Relaxed structures from a DFT study of Rh on Si's site in SiC (F-43m)

They can include metastable forms and reference structures, such as a clean host or a free molecule. Learned potentials proposed many of the starting structures, and made any amorphous part.

A periodic cell (C36RhSi35, charge -1), relaxed in r2SCAN:
72
Lattice="0 -4.3567 8.7134 8.7134 0 4.3567 -4.3567 8.7134 0" pbc="T T T"
Rh 0.003 0 0.001
C 1.239 1.144 1.14
C -1.095 3.258 1.09
Si 2.22 -0.006 2.178
Si 0.015 2.17 2.166
Si -2.183 4.355 2.179
Si -0.002 6.524 2.179
C 1.098 -1.087 3.258
C -1.088 1.089 3.256
C 3.286 1.094 3.287
C 1.099 3.273 3.264
C -1.094 5.439 3.268
C 3.256 5.465 3.273
C 1.059 7.615 3.265
Si 0.002 0.001 4.346
Si 0.004 4.346 4.347
Si 4.357 0.001 4.369
Si -2.17 2.182 4.353
Si 2.185 2.182 4.356
Si 6.497 2.186 4.367
Si 4.349 4.382 4.357
Si -2.183 6.531 4.357
Si 2.141 6.537 4.354
C 3.266 -1.094 5.447
C 1.096 1.086 5.439
C -1.072 3.26 5.425
C 3.264 3.281 5.447
C 1.078 5.427 5.441
C 5.451 5.456 5.447
C 5.418 1.102 5.46
C -3.265 5.439 5.451
C 3.125 7.578 5.501
Si -0.008 -2.19 6.543
Si 2.176 -0.006 6.534
Si 6.503 0.017 6.537
Si 0.003 2.17 6.531
Si 4.342 2.188 6.541
Si -2.143 4.359 6.529
Si 2.172 4.359 6.535
Si 0.012 6.538 6.532
Si 4.35 6.547 6.53
C 1.101 -1.11 7.624
C 5.429 -1.08 7.64
C -1.065 1.061 7.625
C 3.258 1.091 7.627
C -3.121 3.21 7.568
C 1.09 3.258 7.622
C 5.439 3.268 7.629
C -1.063 5.447 7.608
C 3.262 5.442 7.631
Si 2.22 -2.183 8.704
Si 6.526 -2.173 8.712
Si 0.01 -0.024 8.714
Si 4.357 0.012 8.72
Si -2.14 2.171 8.717
Si 2.174 2.173 8.72
Si 0.001 4.354 8.702
Si 4.351 4.356 8.725
C 5.428 -3.264 9.783
C 3.282 -1.066 9.806
C 7.623 -1.084 9.793
C 1.089 1.077 9.805
C 5.456 1.096 9.799
C -1.061 3.254 9.804
C 3.257 3.266 9.815
Si 4.358 -2.169 10.893
Si 2.189 0.005 10.891
Si 6.538 0.003 10.895
Si 4.366 2.187 10.901
Si 2.138 4.351 10.893
C 7.476 -3.213 11.932
C 5.429 -1.058 11.983

A periodic cell (C36RhSi35, charge -1, atomic moments summing to 1.2 μB), relaxed in r2SCAN:
72
Lattice="0 -4.3567 8.7134 8.7134 0 4.3567 -4.3567 8.7134 0" pbc="T T T"
C 1.203 1.194 1.144
C -1.092 3.276 1.094
Si 2.196 0.003 2.174
Si 0.009 2.191 2.17
Si -2.18 4.357 2.183
Si 0 6.533 2.182
C -1.086 1.093 3.247
C 1.092 -1.091 3.255
C 3.282 1.095 3.279
C 1.094 3.281 3.274
C -1.093 5.445 3.271
C 3.255 5.447 3.27
C 1.078 7.62 3.271
Si 0.002 0.007 4.337
Si 4.362 0.005 4.364
Si -2.173 2.175 4.351
Si 2.182 2.186 4.354
Si 6.514 2.206 4.361
Si -0.004 4.35 4.356
Si 4.346 4.374 4.358
Si -2.183 6.535 4.358
Si 2.152 6.516 4.359
C 3.269 -1.089 5.445
C 1.095 1.089 5.435
C -1.08 3.256 5.43
C 3.265 3.275 5.449
C 1.067 5.423 5.447
C 5.438 1.1 5.451
C -3.267 5.444 5.455
C 5.449 5.438 5.453
C 3.16 7.52 5.509
Si -0.003 -2.164 6.537
Si 2.18 0.004 6.532
Si 6.524 -0.002 6.527
Si 0.001 2.169 6.532
Si 4.353 2.186 6.538
Si -2.169 4.347 6.538
Si 2.172 4.356 6.539
Si 0.002 6.531 6.533
Si 4.349 6.521 6.535
C 1.104 -1.087 7.618
C 5.43 -1.091 7.63
C -1.064 1.061 7.624
C 3.266 1.095 7.625
C -3.158 3.16 7.568
C 1.086 3.258 7.627
C 5.444 3.268 7.631
C -1.082 5.443 7.618
C 3.264 5.428 7.644
Rh 0.006 -4.353 8.714
Si 2.204 -2.163 8.703
Si 6.532 -2.176 8.712
Si 0.013 -0.013 8.713
Si 4.362 0.007 8.712
Si -2.157 2.151 8.718
Si 2.179 2.177 8.722
Si -0.005 4.354 8.708
Si 4.355 4.351 8.733
C 5.431 -3.265 9.79
C 3.286 -1.065 9.801
C 7.626 -1.075 9.779
C 1.09 1.084 9.807
C 5.453 1.087 9.787
C -1.081 3.256 9.802
C 3.264 3.261 9.822
Si 4.358 -2.165 10.891
Si 2.185 0.001 10.892
Si 6.539 0.003 10.888
Si 4.362 2.161 10.898
Si 2.162 4.365 10.9
C 7.517 -3.156 11.922
C 5.425 -1.057 11.981

A periodic cell (C36RhSi35, charge +1), relaxed in r2SCAN:
72
Lattice="0 -4.3567 8.7134 8.7134 0 4.3567 -4.3567 8.7134 0" pbc="T T T"
C 1.153 1.152 1.146
C -1.091 3.269 1.087
Si 2.206 -0.018 2.199
Si -0.017 2.202 2.197
Si -2.18 4.354 2.182
Si 0.001 6.524 2.17
C 1.093 -1.091 3.266
C -1.094 1.093 3.263
C 3.277 1.094 3.271
C 1.094 3.274 3.271
C -1.09 5.444 3.262
C 3.263 5.44 3.26
C 1.084 7.619 3.258
Si 0.002 0.006 4.347
Si -0.002 4.356 4.35
Si 2.151 6.508 4.329
Si 4.36 -0.001 4.356
Si 2.181 2.181 4.356
Si 6.509 2.204 4.371
Si 4.351 4.359 4.354
Si -2.17 6.535 4.351
C 3.27 -1.09 5.439
C 1.09 1.089 5.435
C 5.441 1.092 5.444
C -1.087 3.26 5.431
C 3.268 3.271 5.442
C -3.266 5.447 5.434
C 1.084 5.44 5.446
C 5.447 5.44 5.445
C 3.213 7.568 5.493
Si 0.019 -2.154 6.502
Si 2.182 0.006 6.522
Si 0.003 2.176 6.525
Si 4.35 2.183 6.533
Si -2.16 4.374 6.505
Si 2.176 4.351 6.53
Si 0 6.537 6.526
Si 6.512 0.02 6.55
Si 4.377 6.511 6.556
C 1.093 -1.087 7.611
C 5.436 -1.095 7.621
C -1.081 1.079 7.612
C 3.266 1.087 7.615
C -3.216 3.209 7.566
C 1.084 3.263 7.617
C 5.443 3.266 7.622
C -1.09 5.446 7.613
C 3.261 5.436 7.627
Rh 0.002 -4.351 8.709
Si 2.201 -2.154 8.688
Si 6.531 -2.18 8.706
Si 0.004 -0.006 8.708
Si 4.352 0.001 8.703
Si -2.154 2.15 8.728
Si 2.172 2.171 8.699
Si 6.529 2.181 8.709
Si -0.005 4.351 8.7
Si 4.356 4.351 8.711
C 5.433 -3.266 9.788
C 3.275 -1.081 9.8
C 7.618 -1.082 9.784
C 1.089 1.082 9.794
C 5.445 1.084 9.793
C -1.087 3.261 9.798
C 3.26 3.26 9.79
Si 4.356 -2.176 10.886
Si 2.175 -0.004 10.884
Si 6.534 0.001 10.884
Si 4.331 2.151 10.861
Si 2.152 4.335 10.86
C 7.563 -3.211 11.915
C 5.438 -1.079 11.971

A periodic cell (C36RhSi35, charge -3), relaxed in r2SCAN:
72
Lattice="0 -4.3567 8.7134 8.7134 0 4.3567 -4.3567 8.7134 0" pbc="T T T"
C 1.224 1.213 1.136
C -1.103 3.278 1.089
Si 2.177 0.003 2.141
Si 0.01 2.176 2.138
Si -2.188 4.351 2.177
Si -0.009 6.529 2.179
C 1.086 -1.098 3.243
C -1.089 1.09 3.234
C 3.27 1.086 3.275
C 1.083 3.276 3.269
C -1.102 5.438 3.269
C 3.24 5.437 3.263
C 1.06 7.612 3.267
Si -0.007 -0.001 4.324
Si 2.173 2.181 4.343
Si 4.351 0 4.359
Si 6.512 2.198 4.354
Si -0.016 4.34 4.353
Si 4.335 4.373 4.351
Si -2.198 6.529 4.354
Si 2.149 6.515 4.353
C 3.259 -1.096 5.442
C 1.086 1.083 5.425
C 5.423 1.097 5.444
C -1.093 3.251 5.427
C 3.255 3.27 5.446
C 1.051 5.411 5.434
C 5.444 5.424 5.448
C -3.276 5.436 5.458
C 3.129 7.49 5.491
Si 2.169 -0.001 6.527
Si 6.534 -0.011 6.491
Si -0.01 2.161 6.528
Si 4.347 2.18 6.533
Si 2.163 4.357 6.531
Si -0.001 6.523 6.527
Si 4.335 6.527 6.502
Si -0.018 -2.182 6.558
Si -2.189 4.335 6.565
C 1.104 -1.088 7.612
C 5.429 -1.092 7.62
C -1.063 1.045 7.621
C 3.258 1.09 7.62
C -3.14 3.121 7.567
C 1.082 3.251 7.621
C 5.436 3.261 7.629
C -1.079 5.439 7.615
C 3.262 5.426 7.638
Rh 0 -4.351 8.701
Si 2.193 -2.178 8.699
Si 6.526 -2.181 8.705
Si 0.009 -0.022 8.707
Si 4.364 0.005 8.702
Si -2.166 2.145 8.71
Si 2.173 2.17 8.721
Si 6.536 2.165 8.701
Si -0.01 4.349 8.702
Si 4.346 4.349 8.733
C 5.427 -3.273 9.783
C 3.288 -1.065 9.791
C 7.621 -1.084 9.771
C 1.085 1.075 9.804
C 5.447 1.082 9.776
C -1.078 3.245 9.795
C 3.256 3.252 9.822
Si 4.349 -2.169 10.885
Si 2.182 -0.01 10.886
Si 6.531 -0.004 10.886
Si 4.364 2.162 10.915
Si 2.162 4.364 10.919
C 7.478 -3.139 11.922
C 5.41 -1.057 11.977

A periodic cell (C36RhSi35, charge -3, atomic moments summing to 1.3 μB), relaxed in r2SCAN:
72
Lattice="0 -4.3567 8.7134 8.7134 0 4.3567 -4.3567 8.7134 0" pbc="T T T"
Rh 0.006 0.008 0.006
C -1.089 3.268 1.093
C 1.228 1.193 1.193
Si 2.191 0.01 2.174
Si 0.021 2.17 2.166
Si -2.178 4.357 2.175
Si -0.001 6.535 2.18
C 1.099 -1.091 3.266
C -1.084 1.098 3.259
C 3.291 1.091 3.293
C 1.096 3.288 3.277
C -1.09 5.444 3.267
C 3.255 5.456 3.271
C 1.075 7.619 3.269
Si 0.001 0.008 4.339
Si 6.534 2.179 4.348
Si 4.37 0.005 4.37
Si -2.171 2.174 4.357
Si 2.184 2.186 4.352
Si 0.002 4.353 4.356
Si 4.35 4.381 4.356
Si -2.184 6.532 4.356
Si 2.17 6.542 4.371
C 3.27 -1.093 5.447
C 1.096 1.089 5.436
C -1.075 3.266 5.425
C -3.265 5.442 5.443
C 1.068 5.427 5.445
C 5.442 1.098 5.456
C 3.266 3.279 5.452
C 5.448 5.447 5.454
C 3.138 7.52 5.551
Si -0.011 -2.192 6.543
Si 2.176 -0.003 6.534
Si 6.538 -0.002 6.529
Si -0.005 2.171 6.529
Si 4.356 2.182 6.536
Si -2.181 4.347 6.544
Si 2.172 4.364 6.54
Si 0.005 6.531 6.54
Si 4.342 6.543 6.532
C -3.142 3.159 7.523
C 1.101 -1.098 7.618
C 5.426 -1.083 7.637
C -1.066 1.061 7.624
C 3.262 1.091 7.621
C 1.083 3.258 7.622
C 5.446 3.266 7.629
C -1.084 5.443 7.614
C 3.267 5.427 7.646
Si 2.186 -2.192 8.717
Si 6.527 -2.176 8.712
Si 0.011 -0.016 8.71
Si 4.359 0.006 8.715
Si -2.173 2.177 8.702
Si 2.176 2.175 8.716
Si -0.014 4.358 8.702
Si 4.353 4.35 8.729
C 5.421 -3.27 9.78
C 3.279 -1.062 9.803
C 7.628 -1.075 9.779
C 1.089 1.082 9.804
C 5.446 1.082 9.783
C -1.078 3.257 9.803
C 3.258 3.256 9.808
Si 4.356 -2.17 10.891
Si 2.188 0.006 10.897
Si 6.536 0.004 10.887
Si 4.369 2.182 10.903
Si 2.168 4.365 10.899
C 7.493 -3.166 11.877
C 5.429 -1.057 11.983

A periodic cell (C36RhSi35, charge -2, atomic moments summing to 1.8 μB), relaxed in r2SCAN:
72
Lattice="0 -4.3567 8.7134 8.7134 0 4.3567 -4.3567 8.7134 0" pbc="T T T"
Rh 0.006 0.003 0.003
C -1.088 3.27 1.094
C 1.204 1.196 1.198
Si 2.186 0.01 2.182
Si 0.016 2.182 2.177
Si -2.177 4.357 2.176
Si 2.185 4.361 2.185
Si 0.001 6.537 2.18
C 1.098 -1.091 3.269
C -1.086 1.099 3.26
C 3.292 1.092 3.29
C 1.096 3.29 3.283
C -1.089 5.446 3.268
C 3.259 5.453 3.271
C 1.085 7.622 3.269
Si 0.001 0.009 4.338
Si 6.536 2.186 4.347
Si 4.373 0.004 4.367
Si -2.173 2.174 4.356
Si 2.185 2.187 4.354
Si 0.001 4.356 4.359
Si 4.35 4.377 4.358
Si -2.181 6.535 4.358
Si 2.172 6.536 4.371
C 3.272 -1.091 5.446
C 1.095 1.089 5.437
C -1.075 3.263 5.426
C -3.264 5.444 5.442
C 5.449 1.097 5.454
C 3.268 3.276 5.453
C 1.069 5.431 5.451
C 5.447 5.445 5.455
C 3.161 7.52 5.554
Si -0.01 -2.177 6.528
Si 4.356 -2.182 6.54
Si 2.178 -0.003 6.533
Si 6.537 -0.006 6.536
Si -0.003 2.171 6.529
Si 4.36 2.182 6.535
Si -2.181 4.343 6.533
Si 2.174 4.361 6.542
Si 4.346 6.534 6.542
C -3.161 3.157 7.518
C 1.1 -1.094 7.616
C 5.425 -1.088 7.633
C -1.068 1.063 7.623
C 3.264 1.092 7.62
C 1.082 3.259 7.623
C 5.447 3.267 7.628
C -1.095 5.441 7.616
C 3.268 5.423 7.648
Si 2.184 -2.18 8.721
Si 6.528 -2.177 8.711
Si 0.01 -0.016 8.711
Si 4.358 0.001 8.713
Si -2.176 2.172 8.705
Si 2.177 2.176 8.715
Si 4.354 4.347 8.73
Si -0.017 4.356 8.705
C 5.42 -3.27 9.783
C 3.279 -1.065 9.805
C 7.626 -1.071 9.774
C 1.089 1.083 9.804
C 5.445 1.078 9.781
C -1.086 3.259 9.804
C 3.26 3.255 9.806
Si 4.357 -2.169 10.892
Si 6.536 0.002 10.883
Si 4.365 2.173 10.891
Si 2.172 4.367 10.89
C 7.514 -3.161 11.872
C 5.428 -1.061 11.982

A periodic cell (C36RhSi35, atomic moments summing to 0.6 μB), relaxed in r2SCAN:
72
Lattice="0 -4.3567 8.7134 8.7134 0 4.3567 -4.3567 8.7134 0" pbc="T T T"
Rh -4.356 8.708 0.003
C 1.193 1.148 1.146
C -1.094 3.263 1.093
Si 2.211 -0.011 2.192
Si -0.002 2.184 2.186
Si -2.185 4.354 2.184
Si 2.182 4.36 2.183
Si -0.001 6.525 2.183
C 1.092 -1.091 3.263
C -1.093 1.088 3.263
C 3.281 1.093 3.283
C 1.096 3.273 3.272
C -1.094 5.44 3.269
C 3.26 5.457 3.274
C 1.072 7.618 3.27
Si 0 0.001 4.35
Si 4.355 -0.001 4.37
Si -2.177 2.179 4.357
Si 2.182 2.18 4.36
Si 6.5 2.194 4.375
Si 0.001 4.35 4.351
Si 4.346 4.371 4.364
Si -2.181 6.531 4.358
Si 2.144 6.523 4.353
C 3.264 -1.094 5.447
C 1.093 1.083 5.441
C -1.076 3.259 5.428
C -3.267 5.439 5.449
C 1.076 5.432 5.449
C 5.447 5.452 5.45
C 5.427 1.096 5.459
C 3.263 3.274 5.452
C 3.157 7.573 5.511
Si 0.003 -2.175 6.529
Si 4.36 -2.176 6.535
Si 2.177 -0.004 6.535
Si 0.004 2.172 6.53
Si 4.343 2.183 6.544
Si -2.148 4.361 6.519
Si 2.17 4.355 6.538
Si 4.354 6.526 6.549
Si 6.502 0.013 6.552
C 1.095 -1.102 7.625
C 5.426 -1.088 7.641
C -1.071 1.068 7.623
C 3.258 1.088 7.629
C -3.157 3.208 7.563
C 1.085 3.26 7.626
C 5.44 3.265 7.63
C -1.077 5.445 7.616
C 3.256 5.436 7.638
Si 2.21 -2.172 8.703
Si 6.525 -2.175 8.716
Si 0.007 -0.015 8.717
Si 4.351 0.005 8.72
Si -2.146 2.16 8.722
Si 2.173 2.173 8.717
Si -0.003 4.353 8.708
Si 4.353 4.351 8.724
C 5.427 -3.264 9.795
C 3.274 -1.074 9.81
C 7.621 -1.084 9.795
C 1.088 1.081 9.807
C 5.451 1.088 9.801
C -1.075 3.256 9.806
C 3.259 3.264 9.812
Si 4.355 -2.169 10.896
Si 6.536 0 10.896
Si 4.353 2.169 10.886
Si 2.144 4.346 10.884
C 7.516 -3.209 11.933
C 5.43 -1.067 11.986

A periodic cell (C72RhSi71, charge +1), relaxed in r2SCAN:
144
Lattice="-8.7134 -6.535 6.535 -8.7134 -6.535 -6.535 8.7134 -6.535 6.535" pbc="T T T"
Si -6.512 -6.556 -4.332
C -7.622 -7.628 -3.26
C -5.439 -5.444 -3.26
Si -13.062 -10.885 -2.184
Si -8.71 -10.898 -2.17
Si -10.889 -8.711 -2.174
Si -6.531 -8.72 -2.168
Si -8.714 -6.535 -2.172
Si -4.353 -6.541 -2.172
C -11.978 -9.801 -1.09
C -7.624 -9.805 -1.085
C -3.274 -9.796 -1.09
C -9.801 -7.623 -1.089
C -5.447 -7.625 -1.086
C -3.268 -5.448 -1.089
Si -10.892 -10.893 -0.001
Si -6.536 -10.893 0.003
Si -2.202 -10.868 0.022
Si -8.714 -8.715 0.001
Si -4.361 -8.708 0.007
Si 0 -8.708 0
Si -6.537 -6.535 0.001
Si -2.177 -6.535 0
Si -4.362 -4.362 -0.006
Si 0 -4.363 0
Si -2.203 -2.202 -0.021
Rh 0 -0.004 -0.001
C -11.981 -11.983 1.089
C -7.625 -11.983 1.088
C -3.275 -11.977 1.094
C 1.143 -11.928 1.143
C -9.803 -9.805 1.087
C -5.449 -9.801 1.091
C -1.093 -9.795 1.093
C -7.625 -7.624 1.09
C -3.268 -7.621 1.09
C 1.087 -7.624 1.089
C -5.447 -5.445 1.087
C -1.089 -5.445 1.089
C -3.275 -3.275 1.092
C 1.091 -3.274 1.093
C -1.146 -1.145 1.145
Si -10.891 -13.072 2.178
Si -6.536 -13.068 2.177
Si -2.203 -13.049 2.203
Si -13.067 -10.895 2.176
Si -8.717 -10.899 2.172
Si -4.365 -10.885 2.185
Si -0.02 -10.867 2.202
Si -10.896 -8.72 2.17
Si -6.538 -8.712 2.176
Si -2.183 -8.704 2.185
Si 2.176 -8.71 2.177
Si -8.714 -6.535 2.174
Si -4.353 -6.529 2.173
Si -0.001 -6.535 2.181
Si -2.177 -4.36 2.178
Si 2.182 -4.366 2.185
Si 0.018 -2.203 2.204
C -11.978 -14.162 3.27
C -7.624 -14.157 3.265
C -3.275 -14.161 3.275
C -9.803 -11.984 3.266
C -5.448 -11.979 3.27
C -1.092 -11.977 3.275
C -11.982 -9.805 3.266
C -7.622 -9.811 3.26
C -3.269 -9.8 3.27
C 1.091 -9.795 3.275
C -9.806 -7.628 3.261
C -5.439 -7.626 3.261
C -1.091 -7.621 3.271
C 3.264 -7.626 3.266
C -3.266 -5.444 3.267
C 1.089 -5.448 3.271
C -1.092 -3.275 3.276
C 3.268 -3.27 3.27
Si -8.732 -8.738 4.332
Si -6.511 -6.514 4.333
Si -10.889 -15.245 4.359
Si -6.531 -15.239 4.351
Si -8.713 -13.07 4.356
Si -4.361 -13.064 4.363
Si -10.896 -10.901 4.351
Si -6.537 -10.896 4.359
Si -2.183 -10.885 4.367
Si 2.176 -10.893 4.36
Si -4.354 -8.711 4.36
Si -0.004 -8.706 4.364
Si 4.348 -8.72 4.35
Si -2.179 -6.533 4.36
Si 2.177 -6.537 4.359
Si 4.353 -4.36 4.36
C -7.622 -16.331 5.443
C -9.802 -14.159 5.447
C -5.447 -14.157 5.446
C -7.625 -11.981 5.447
C -3.267 -11.981 5.449
C 1.088 -11.981 5.446
C -9.805 -9.809 5.443
C -5.439 -9.81 5.444
C -1.09 -9.8 5.449
C 3.264 -9.804 5.444
C -7.567 -7.68 5.39
C -3.269 -7.623 5.448
C 1.088 -7.623 5.447
C 5.438 -7.628 5.442
C -5.439 -5.442 5.442
C -1.089 -5.447 5.448
C 3.267 -5.447 5.448
Si -6.512 -17.403 6.514
Si -4.352 -15.243 6.53
Si -6.537 -13.07 6.536
Si -2.177 -13.07 6.536
Si -4.352 -10.897 6.542
Si -0.001 -10.89 6.535
Si -2.178 -8.711 6.538
Si 2.177 -8.711 6.533
Si -4.352 -6.535 6.536
Si 0 -6.535 6.536
Si 4.352 -6.535 6.535
Si -6.511 -8.737 6.557
C -5.439 -16.331 7.627
C -3.267 -14.16 7.622
C -5.447 -11.983 7.626
C -1.088 -11.981 7.625
C -3.265 -9.804 7.627
C 1.089 -9.8 7.621
C -5.439 -7.628 7.629
C -1.089 -7.623 7.624
C 3.268 -7.623 7.623
Si -4.362 -13.076 8.708
Si -2.177 -10.894 8.711
Si 2.181 -10.885 8.704
Si -4.349 -8.72 8.721
Si 0.003 -8.707 8.707
Si 4.353 -8.71 8.711
C -3.275 -11.98 9.796
C 1.091 -11.977 9.796
C -1.091 -9.796 9.796
C 3.268 -9.801 9.8
Si -2.202 -13.092 10.868
Si 0.018 -10.868 10.868
C -1.145 -11.928 11.928

A periodic cell (C72RhSi71, atomic moments summing to 0.6 μB), relaxed in r2SCAN:
144
Lattice="-8.7134 -6.535 6.535 -8.7134 -6.535 -6.535 8.7134 -6.535 6.535" pbc="T T T"
C -9.914 -7.678 -5.389
Si -6.5 -6.547 -4.348
C -7.621 -7.622 -3.274
C -5.429 -5.444 -3.255
Si -10.892 -8.709 -2.177
Si -6.536 -8.713 -2.18
Si -8.713 -6.535 -2.184
Si -4.348 -6.536 -2.172
C -11.975 -9.8 -1.09
C -7.624 -9.802 -1.091
C -3.283 -9.787 -1.091
C -9.798 -7.624 -1.092
C -5.45 -7.619 -1.09
C -3.262 -5.446 -1.087
Si -10.889 -10.891 0
Si -6.536 -10.89 -0.001
Si -2.211 -10.881 0.011
Si -8.713 -8.713 -0.001
Si -4.364 -8.704 0
Si -6.541 -6.535 -0.002
Si -2.171 -6.534 -0.002
Si -4.365 -4.365 -0.003
Si -2.213 -2.191 -0.012
C -11.976 -11.981 1.09
C -7.623 -11.982 1.087
C -3.29 -11.977 1.093
C 1.193 -11.928 1.138
C -9.8 -9.803 1.089
C -5.449 -9.799 1.088
C -1.092 -9.806 1.085
C -7.627 -7.623 1.09
C -3.261 -7.623 1.082
C 1.086 -7.626 1.089
C -5.451 -5.45 1.087
C -1.085 -5.443 1.088
C -3.284 -3.283 1.09
C 1.093 -3.262 1.086
Si -10.888 -13.07 2.178
Si -6.535 -13.071 2.179
Si -2.213 -13.059 2.19
Si -13.064 -10.89 2.178
Si -8.711 -10.894 2.176
Si -4.367 -10.889 2.18
Si -0.003 -10.89 2.178
Si -10.889 -8.713 2.177
Si -6.533 -8.709 2.175
Si -2.177 -8.713 2.176
Si 2.179 -8.712 2.173
Si -8.712 -6.535 2.182
Si -4.347 -6.534 2.167
Si 0 -6.534 2.177
Si -2.178 -4.358 2.174
Si 2.178 -4.356 2.177
Si 0.001 -2.181 2.18
C -5.426 -7.625 3.249
C -11.975 -14.16 3.269
C -7.624 -14.16 3.267
C -3.285 -14.16 3.284
C -9.8 -11.981 3.267
C -5.449 -11.981 3.27
C -1.091 -11.983 3.262
C -11.979 -9.801 3.268
C -7.619 -9.807 3.263
C -3.265 -9.805 3.264
C 1.092 -9.8 3.269
C -9.803 -7.622 3.272
C -1.088 -7.625 3.266
C 3.263 -7.624 3.264
C -3.262 -5.446 3.263
C 1.088 -5.445 3.267
C -1.092 -3.271 3.27
C 3.267 -3.265 3.265
Si -6.499 -6.524 4.344
Si -10.891 -15.247 4.36
Si -6.535 -15.248 4.357
Si -8.712 -13.07 4.356
Si -4.365 -13.069 4.366
Si -10.889 -10.892 4.356
Si -6.533 -10.894 4.36
Si -2.177 -10.893 4.356
Si 2.179 -10.895 4.357
Si -8.711 -8.717 4.352
Si -4.351 -8.715 4.353
Si 0.001 -8.712 4.357
Si 4.346 -8.717 4.352
Si -2.176 -6.536 4.355
Si 2.177 -6.534 4.355
Si -4.345 -4.353 4.352
Si -0.001 -4.358 4.358
Si 4.353 -4.355 4.355
C -9.906 -18.463 5.394
C -7.621 -16.342 5.447
C -9.798 -14.161 5.445
C -7.626 -11.979 5.446
C -3.261 -11.986 5.447
C 1.086 -11.981 5.442
C -9.804 -9.798 5.447
C -5.427 -9.819 5.443
C -1.088 -9.803 5.444
C 3.263 -9.805 5.444
C -7.511 -7.679 5.387
C -3.264 -7.626 5.444
C 1.09 -7.624 5.445
C 5.423 -7.629 5.44
C -5.421 -5.442 5.44
C -1.088 -5.447 5.446
C 3.265 -5.444 5.443
C -5.451 -14.159 5.451
Si -6.501 -17.415 6.521
Si -8.713 -15.252 6.534
Si -4.347 -15.241 6.533
Si -6.541 -13.071 6.535
Si -2.171 -13.071 6.535
Si -8.712 -10.888 6.534
Si -4.348 -10.901 6.536
Si 0.001 -10.892 6.534
Si -6.499 -8.725 6.544
Si -2.176 -8.715 6.533
Si 2.177 -8.714 6.535
Rh -8.713 -6.542 6.533
Si -4.345 -6.535 6.534
Si 0.001 -6.535 6.534
Si 4.347 -6.535 6.534
C -5.429 -16.323 7.625
C -3.261 -14.155 7.623
C -5.451 -11.981 7.62
C -1.085 -11.982 7.626
C -3.262 -9.806 7.623
C 1.089 -9.803 7.623
C -5.422 -7.629 7.627
C -1.088 -7.625 7.622
C 3.265 -7.625 7.624
Si -4.364 -13.072 8.705
Si -2.178 -10.896 8.711
Si 2.178 -10.892 8.712
Si -4.344 -8.717 8.716
Si 0 -8.712 8.711
Si 4.352 -8.714 8.715
C -3.283 -11.98 9.787
C 1.093 -11.983 9.806
C -1.091 -9.8 9.799
C 3.267 -9.805 9.803
Si -2.211 -13.082 10.88
Si 0.003 -10.89 10.889

A periodic cell (C36RhSi35, charge +1), relaxed in HSE06:
72
Lattice="0 -4.3567 8.7134 8.7134 0 4.3567 -4.3567 8.7134 0" pbc="T T T"
C 1.138 1.138 1.13
C -1.091 3.271 1.084
Si 2.2 -0.021 2.19
Si -0.02 2.196 2.191
Si -2.18 4.354 2.181
Si -0.001 6.527 2.171
C 1.091 -1.089 3.266
C -1.095 1.094 3.266
C 3.272 1.089 3.265
C 1.089 3.271 3.267
C -1.09 5.442 3.263
C 3.26 5.434 3.26
C 1.084 7.619 3.26
Si 0 0.006 4.35
Si 2.161 6.515 4.33
Si 4.357 -0.002 4.354
Si 2.177 2.177 4.352
Si 6.514 2.198 4.372
Si -0.002 4.355 4.351
Si 4.35 4.355 4.355
Si -2.173 6.535 4.351
C 3.268 -1.09 5.439
C 1.088 1.089 5.438
C 5.438 1.092 5.442
C -1.088 3.262 5.435
C 3.263 3.266 5.439
C -3.269 5.446 5.433
C 1.089 5.444 5.439
C 5.445 5.437 5.443
C 3.229 7.587 5.481
Si 0.02 -2.156 6.508
Si 2.182 0.005 6.524
Si 6.515 0.022 6.546
Si 0 2.176 6.529
Si 4.348 2.183 6.533
Si -2.164 4.376 6.509
Si 2.179 4.356 6.528
Si 0.006 6.541 6.523
Si 4.378 6.515 6.55
C 1.093 -1.087 7.616
C 5.441 -1.092 7.622
C -1.089 1.083 7.618
C 3.265 1.089 7.618
C -3.23 3.225 7.577
C 1.087 3.267 7.613
C 5.443 3.264 7.621
C -1.083 5.446 7.609
C 3.266 5.441 7.624
Rh 0.003 -4.351 8.708
Si 2.201 -2.163 8.685
Si 6.536 -2.178 8.707
Si 0.004 -0.002 8.707
Si 4.353 0.001 8.705
Si -2.163 2.157 8.729
Si 2.171 2.174 8.701
Si 6.528 2.183 8.713
Si 0.001 4.355 8.701
Si 4.355 4.35 8.709
C 5.441 -3.267 9.791
C 3.274 -1.087 9.796
C 7.62 -1.082 9.792
C 1.088 1.085 9.796
C 5.444 1.085 9.797
C -1.085 3.263 9.794
C 3.263 3.26 9.793
Si 4.356 -2.18 10.885
Si 2.174 -0.009 10.88
Si 6.532 0 10.889
Si 4.331 2.153 10.869
Si 2.157 4.334 10.866
C 7.579 -3.224 11.929
C 5.438 -1.086 11.975
